Relaxed structures: In2Te3

In a sheet of In2Te3, every In atom was replaced by Al, Ga, Sb or Bi. Each began in the structure of In2Te3, and the atoms and the in-plane lattice relaxed within its symmetry.

A sheet of In2Te3, unstable to distortion according to a learned potential, relaxed in PBEsol (VASP):
5
Lattice="4.1849 0 0 -2.0924 3.6242 0 0 0 19.883" pbc="T T F"
Te 0 2.416 6.436
In 2.092 1.208 7.968
Te 0 0 9.942
In 0 2.416 11.915
Te 2.092 1.208 13.447

A sheet of In2Te3, unstable to distortion according to a learned potential, relaxed in PBE+D4 (CP2K):
5
Lattice="4.2133 0 0 -2.1067 3.6489 0 0 0 19.883" pbc="T T F"
Te 0 2.433 6.397
In 2.107 1.216 7.955
Te 0 0 9.942
In 0 2.433 11.929
Te 2.107 1.216 13.486

A sheet of Al2Te3, unstable to distortion according to a learned potential, relaxed in PBEsol (VASP):
5
Lattice="3.9523 0 0 -1.9762 3.4228 0 0 0 19.4405" pbc="T T F"
Te 0 2.282 6.428
Al 1.976 1.141 7.84
Te 0 0 9.72
Al 0 2.282 11.6
Te 1.976 1.141 13.013

A sheet of Al2Te3, unstable to distortion according to a learned potential, relaxed in r2SCAN (VASP):
5
Lattice="4.0045 0 0 -2.0022 3.468 0 0 0 19.4405" pbc="T T F"
Te 0 2.312 6.439
Al 2.002 1.156 7.808
Te 0 0 9.72
Al 0 2.312 11.633
Te 2.002 1.156 13.001

A sheet of Al2Te3, unstable to distortion according to a learned potential, relaxed in PBE+D4 (CP2K):
5
Lattice="3.9615 0 0 -1.9807 3.4307 0 0 0 19.4405" pbc="T T F"
Te 0 2.287 6.415
Al 1.981 1.144 7.835
Te 0 0 9.72
Al 0 2.287 11.605
Te 1.981 1.144 13.025

A sheet of Ga2Te3, unstable to distortion according to a learned potential, relaxed in PBEsol (VASP):
5
Lattice="3.943 0 0 -1.9715 3.4147 0 0 0 19.64" pbc="T T F"
Te 0 2.277 6.482
Ga 1.972 1.138 7.93
Te 0 0 9.82
Ga 0 2.277 11.71
Te 1.972 1.138 13.158

A sheet of Ga2Te3, unstable to distortion according to a learned potential, relaxed in r2SCAN (VASP):
5
Lattice="4.0041 0 0 -2.002 3.4676 0 0 0 19.64" pbc="T T F"
Te 0 2.312 6.494
Ga 2.002 1.156 7.897
Te 0 0 9.82
Ga 0 2.312 11.743
Te 2.002 1.156 13.146

A sheet of Ga2Te3, unstable to distortion according to a learned potential, relaxed in PBE+D4 (CP2K):
5
Lattice="3.9677 0 0 -1.9839 3.4362 0 0 0 19.64" pbc="T T F"
Te 0 2.291 6.459
Ga 1.984 1.145 7.941
Te 0 0 9.82
Ga 0 2.291 11.699
Te 1.984 1.145 13.181

A sheet of Sb2Te3, relaxed in PBEsol (VASP):
5
Lattice="4.2396 0 0 -2.1198 3.6716 0 0 0 19.9686" pbc="T T F"
Te 0 2.448 6.313
Sb 2.12 1.224 8.014
Te 0 0 9.984
Sb 0 2.448 11.955
Te 2.12 1.224 13.655

A sheet of Sb2Te3, relaxed in PBE+D4 (CP2K):
5
Lattice="4.2609 0 0 -2.1305 3.6901 0 0 0 19.9686" pbc="T T F"
Te 0 2.46 6.265
Sb 2.13 1.23 7.997
Te 0 0 9.984
Sb 0 2.46 11.972
Te 2.13 1.23 13.703

A sheet of Bi2Te3, relaxed in PBE+D4 (CP2K):
5
Lattice="4.3643 0 0 -2.1821 3.7796 0 0 0 20.6024" pbc="T T F"
Te 0 2.52 6.502
Bi 2.182 1.26 8.254
Te 0 0 10.301
Bi 0 2.52 12.349
Te 2.182 1.26 14.101

A sheet of Ga2Te3, held on the lattice of In2Te3, relaxed in PBEsol (VASP):
5
Lattice="4.185 0 0 -2.0925 3.6243 0 0 0 19.883" pbc="T T F"
Te 0 2.416 6.772
Ga 2.093 1.208 8.092
Te 0 0 9.942
Ga 0 2.416 11.791
Te 2.093 1.208 13.111

A sheet of Ga2Te3, held on the lattice of In2Te3, relaxed in r2SCAN (VASP):
5
Lattice="4.2544 0 0 -2.1272 3.6844 0 0 0 19.883" pbc="T T F"
Te 0 2.456 6.746
Ga 2.127 1.228 8.042
Te 0 0 9.942
Ga 0 2.456 11.841
Te 2.127 1.228 13.137

A sheet of Ga2Te3, held on the lattice of In2Te3, relaxed in PBE+D4 (CP2K):
5
Lattice="4.2136 0 0 -2.1068 3.649 0 0 0 19.883" pbc="T T F"
Te 0 2.433 6.748
Ga 2.107 1.216 8.104
Te 0 0 9.942
Ga 0 2.433 11.779
Te 2.107 1.216 13.135
